Relaxed structures: ZrFe6Ge6

Shear strain was applied to ZrFe6Ge6 between [1-100] and [11-20]. The strain is the decrease of the right angle between them, in hundredths of a radian. Only the atoms relaxed in the strained cells.

ZrFe6Ge6 (P6/mmm), +1.5% shear strain between [1-100] and [11-20], spin-polarized, relaxed in PBE (VASP):
{"group": "P2/m", "cell": {"a": 5.031, "b": 8.098, "c": 5.064, "beta": 119.35}, "sites": [["Fe", "2j", 0.5, 0.2489, 0], ["Fe", "2k", 0, 0.2492, 0.5], ["Fe", "2l", 0.5, 0.2493, 0.5], ["Ge", "2i", 0, 0.3422, 0], ["Ge", "2m", 0.3333, 0, 0.6661], ["Ge", "2n", 0.3333, 0.5, 0.6669], ["Zr", "1a", 0, 0, 0]]}

ZrFe6Ge6 (P6/mmm), +3% shear strain between [1-100] and [11-20], spin-polarized, relaxed in PBE (VASP):
{"group": "P2/m", "cell": {"a": 4.998, "b": 8.098, "c": 5.064, "beta": 118.71}, "sites": [["Fe", "2j", 0.5, 0.2487, 0], ["Fe", "2k", 0, 0.2492, 0.5], ["Fe", "2l", 0.5, 0.2495, 0.5], ["Ge", "2i", 0, 0.3421, 0], ["Ge", "2m", 0.3331, 0, 0.6654], ["Ge", "2n", 0.3331, 0.5, 0.6672], ["Zr", "1a", 0, 0, 0]]}

ZrFe6Ge6 (P6/mmm), +4.5% shear strain between [1-100] and [11-20], spin-polarized, relaxed in PBE (VASP):
{"group": "P2/m", "cell": {"a": 4.965, "b": 8.098, "c": 5.065, "beta": 118.05}, "sites": [["Fe", "2j", 0.5, 0.2485, 0], ["Fe", "2k", 0, 0.2493, 0.5], ["Fe", "2l", 0.5, 0.2498, 0.5], ["Ge", "2i", 0, 0.3421, 0], ["Ge", "2m", 0.3327, 0, 0.6646], ["Ge", "2n", 0.3329, 0.5, 0.6676], ["Zr", "1a", 0, 0, 0]]}
